Relaxed structures: Al2O3

One point defect at a time was put into Al2O3: O vacancy; Al vacancy (site 3 of 3). The perfect cell has 40 atoms. Its lattice was held, and the atoms relaxed.

A neutral O vacancy in Al2O3 (R-3), 40-atom cell, relaxed in r2SCAN (VASP):
39
Lattice="4.8 -2.7713 4.4641 0 5.5426 4.4641 -4.8 -2.7713 4.4641" pbc="T T T"
Al 2.393 -1.384 2.234
Al -0.001 2.772 2.235
O 0.931 -1.435 3.468
O -1.703 -0.086 3.469
O 0.782 1.524 3.462
Al 0.003 0.003 4.109
Al 0.01 -2.775 4.491
Al -2.393 1.387 4.47
Al 2.401 1.386 4.467
Al -2.402 -1.387 4.81
Al 2.406 -1.391 4.82
Al -0.01 2.784 4.825
O -3.173 -2.912 5.462
O 1.62 -2.892 5.492
O -0.694 -1.3 5.471
O 4.112 -1.297 5.464
O 1.475 0.049 5.469
O -3.328 0.051 5.466
O -0.766 1.25 5.48
O 1.713 2.861 5.459
O -0.92 4.212 5.48
Al 0.008 -0.024 6.697
Al -2.378 4.161 6.677
O 0.937 -4.214 7.926
O -1.706 -2.856 7.925
O 0.785 -1.249 7.926
O -1.448 -0.034 7.925
O 3.326 -0.048 7.931
O -4.106 1.298 7.922
O -1.604 2.905 7.924
O 3.163 2.906 7.928
Al 2.277 1.377 8.489
Al 0.004 -2.78 8.574
Al -2.397 1.394 8.569
Al 4.785 2.757 8.929
Al 0.002 0.003 9.291
O -0.778 -1.522 9.929
O 1.705 0.086 9.929
O -0.923 1.435 9.934

A neutral O vacancy in Al2O3 (R-3), 40-atom cell, relaxed in PBE (VASP):
39
Lattice="4.8496 -2.7999 4.5211 0 5.5999 4.5211 -4.8496 -2.7999 4.5211" pbc="T T T"
Al 2.417 -1.397 2.263
Al 0.001 2.8 2.265
O 0.941 -1.449 3.512
O -1.72 -0.086 3.513
O 0.79 1.54 3.508
Al 0.002 0.003 4.16
Al -2.418 1.402 4.526
Al 2.425 1.4 4.526
Al 0.011 -2.802 4.55
Al -2.428 -1.401 4.868
Al 2.432 -1.406 4.883
Al -0.01 2.815 4.89
O -3.203 -2.942 5.531
O -0.702 -1.313 5.54
O 4.155 -1.311 5.534
O 1.49 0.049 5.54
O -3.362 0.052 5.535
O -0.774 1.264 5.55
O 1.731 2.889 5.531
O 1.636 -2.918 5.566
O -0.925 4.256 5.552
Al 0.007 -0.027 6.781
Al -2.4 4.206 6.757
O 0.947 -4.258 8.027
O -1.723 -2.885 8.028
O 0.791 -1.261 8.029
O -1.461 -0.033 8.028
O 3.36 -0.048 8.032
O -4.147 1.31 8.025
O -1.619 2.933 8.023
O 3.196 2.936 8.029
Al 2.291 1.391 8.58
Al 0.005 -2.811 8.683
Al -2.421 1.409 8.677
Al 4.834 2.783 9.044
Al 0 -0.001 9.414
O -0.787 -1.539 10.057
O 1.721 0.089 10.052
O -0.93 1.45 10.061

A neutral Al vacancy (site 3 of 3) in Al2O3 (R-3), 40-atom cell, spin-polarized, relaxed in r2SCAN (VASP):
{"group": "R3", "cell": {"a": 9.6, "c": 13.392}, "sites": [["Al", "3a", 0, 0, 0.0047], ["Al", "3a", 0, 0, 0.4865], ["Al", "3a", 0, 0, 0.6855], ["Al", "9b", 0.0015, 0.4997, 0.3055], ["Al", "9b", 0.0035, 0.5049, 0.0029], ["Al", "9b", 0.0057, 0.5089, 0.4984], ["Al", "9b", 0.1672, 0.3346, 0.0289], ["O", "9b", 0.0057, 0.8397, 0.4128], ["O", "9b", 0.0063, 0.3522, 0.4091], ["O", "9b", 0.0102, 0.8293, 0.7397], ["O", "9b", 0.0155, 0.1756, 0.9246], ["O", "9b", 0.0163, 0.6782, 0.925], ["O", "9b", 0.1441, 0.4643, 0.9265], ["O", "9b", 0.1583, 0.0078, 0.5899], ["O", "9b", 0.1726, 0.6832, 0.7424]]}

A neutral Al vacancy (site 3 of 3) in Al2O3 (R-3), 40-atom cell, spin-polarized, relaxed in PBE (VASP):
{"group": "R3", "cell": {"a": 9.699, "c": 13.563}, "sites": [["Al", "3a", 0, 0, 0.0054], ["Al", "3a", 0, 0, 0.4882], ["Al", "3a", 0, 0, 0.6873], ["Al", "9b", 0.0011, 0.5002, 0.3057], ["Al", "9b", 0.0035, 0.5064, 0.499], ["Al", "9b", 0.0045, 0.5041, 0.0009], ["Al", "9b", 0.1668, 0.3353, 0.0282], ["O", "9b", 0.0058, 0.353, 0.4089], ["O", "9b", 0.0061, 0.84, 0.4133], ["O", "9b", 0.0098, 0.8282, 0.7395], ["O", "9b", 0.0143, 0.1735, 0.9241], ["O", "9b", 0.016, 0.6774, 0.9247], ["O", "9b", 0.1445, 0.4626, 0.9279], ["O", "9b", 0.1571, 0.0066, 0.5898], ["O", "9b", 0.1717, 0.682, 0.7421]]}
